Crystal record: Ca6Se3S2 (C2/m)

This crystal was derived from Ca6S5 (C2/m) by replacing 60% of the S by Se in an ordered pattern.

Method
The geometry is from HSE06 (our DFT code, 420 eV cutoff) under symmetry constraints. Values from r2SCAN (our DFT code) and the machine-learned potential MACE-MPA-0+D3(BJ) follow a separate relaxation.

Computing times, on virtual CPUs of a shared AMD EPYC server
Method | k-points | One run
HSE06 (our DFT code) | 3×3×3 | 63 s on 2 CPUs
r2SCAN (our DFT code) | 5×5×4 | 1.7 min on 1 CPU
r2SCAN+D4 (our DFT code) | 5×5×4 | 63 s on 1 CPU
mTASK (VASP) | 5×5×4 | not given
SCAN0 (VASP) | 3×3×2 | not given
MACE-MPA-0+D3(BJ) | n/a | under 1 s on 1 CPU
One run is the wall time to compute the 11-atom cell from scratch, at fixed geometry with those k-points, plus any analysis of its bands, orbitals and charges, which differs between methods. Semilocal runs correct the energies, forces and stresses of HSE06 (our DFT code) for a coarse k-mesh, and a single run's time leaves them out.

The formation energy's elemental references include the S8 molecule.

Structure
Monoclinic, C2/m (No. 12), with a = 7.108 Å, b = 12.368 Å, c = 7.120 Å, β = 109.1°
Se 2a (0, 0, 0), 4h (0, 0.1653, 1/2)
S 4g (0, 0.3328, 0)
Ca 4i (0.735, 0, 0.249), 8j (0.253, 0.1678, 0.245)

Ca has 2 S at 2.85 to 2.90 and 3 Se at 2.92 to 2.98 Å.

Stability
At 0 K, HSE06 finds no imaginary vibration at the zone centre. Its HSE06 energy of mixing from Ca6S5 and Ca6Se5 in the C2/m structure is +7 meV/atom.

Properties
Property | HSE06 | r2SCAN | MACE-MPA-0+D3(BJ)
Band gap (eV) | 0.84 | 0.45 | n/a
Formation energy (eV/atom) | −2.005 | −2.119 | −1.934
Volume per atom (Å³) | 26.88 | 26.81 | 25.99
Bulk modulus (GPa) | n/a | n/a | 46
Shear modulus (GPa) | n/a | n/a | 31
Debye temperature from elasticity (K) | n/a | n/a | 349

In HSE06 the gap is indirect. SCAN0 typically makes a semiconductor's gap 0.7 eV too wide. The hybrid SCAN0 in the program VASP disagrees on the band gap, giving 1.68 eV. mTASK in the program VASP disagrees on the band gap, giving 1.54 eV.